Relaxed structures: IrPt6Pd

One point defect at a time was put into IrPt6Pd: Pd vacancy; Ir vacancy. The perfect cell has 32 atoms. Its lattice was held, and the atoms relaxed.

IrPt6Pd (P4/mmm), relaxed in r2SCAN (VASP):
{"group": "P4/mmm", "cell": {"a": 3.935, "c": 7.822}, "sites": [["Ir", "1a", 0, 0, 0], ["Pd", "1b", 0, 0, 0.5], ["Pt", "1c", 0.5, 0.5, 0], ["Pt", "1d", 0.5, 0.5, 0.5], ["Pt", "4i", 0, 0.5, 0.2466]]}

IrPt6Pd (P4/mmm), relaxed in PBEsol (Quantum ESPRESSO):
{"group": "P4/mmm", "cell": {"a": 3.901, "c": 7.777}, "sites": [["Ir", "1a", 0, 0, 0], ["Pd", "1b", 0, 0, 0.5], ["Pt", "1c", 0.5, 0.5, 0], ["Pt", "1d", 0.5, 0.5, 0.5], ["Pt", "4i", 0, 0.5, 0.2469]]}

A neutral Pd vacancy in IrPt6Pd (P4/mmm), 32-atom cell, relaxed in r2SCAN (VASP):
{"group": "I4/mmm", "cell": {"a": 7.869, "c": 15.645}, "sites": [["Ir", "4d", 0, 0.5, 0.25], ["Ir", "4e", 0, 0, 0.2507], ["Pd", "2b", 0, 0, 0.5], ["Pd", "4c", 0, 0.5, 0], ["Pt", "8f", 0.25, 0.25, 0.25], ["Pt", "8h", 0.243, 0.243, 0], ["Pt", "16n", 0, 0.2448, 0.1248], ["Pt", "16n", 0, 0.2517, 0.3744]]}

A neutral Pd vacancy in IrPt6Pd (P4/mmm), 32-atom cell, relaxed in PBEsol (Quantum ESPRESSO):
{"group": "I4/mmm", "cell": {"a": 7.801, "c": 15.555}, "sites": [["Ir", "4d", 0, 0.5, 0.25], ["Ir", "4e", 0, 0, 0.2506], ["Pd", "2b", 0, 0, 0.5], ["Pd", "4c", 0, 0.5, 0], ["Pt", "8f", 0.25, 0.25, 0.25], ["Pt", "8h", 0.2434, 0.2434, 0], ["Pt", "16n", 0, 0.245, 0.1247], ["Pt", "16n", 0, 0.2516, 0.3745]]}

A neutral Ir vacancy in IrPt6Pd (P4/mmm), 32-atom cell, relaxed in r2SCAN (VASP):
{"group": "I4/mmm", "cell": {"a": 7.869, "c": 15.645}, "sites": [["Ir", "2b", 0, 0, 0.5], ["Ir", "4c", 0, 0.5, 0], ["Pd", "4d", 0, 0.5, 0.25], ["Pd", "4e", 0, 0, 0.2498], ["Pt", "8f", 0.25, 0.25, 0.25], ["Pt", "8h", 0.2472, 0.2472, 0], ["Pt", "16n", 0, 0.2458, 0.1209], ["Pt", "16n", 0, 0.2515, 0.3771]]}

A neutral Ir vacancy in IrPt6Pd (P4/mmm), 32-atom cell, relaxed in PBEsol (Quantum ESPRESSO):
{"group": "I4/mmm", "cell": {"a": 7.801, "c": 15.555}, "sites": [["Ir", "2b", 0, 0, 0.5], ["Ir", "4c", 0, 0.5, 0], ["Pd", "4d", 0, 0.5, 0.25], ["Pd", "4e", 0, 0, 0.2498], ["Pt", "8f", 0.25, 0.25, 0.25], ["Pt", "8h", 0.2473, 0.2473, 0], ["Pt", "16n", 0, 0.246, 0.1211], ["Pt", "16n", 0, 0.2515, 0.377]]}
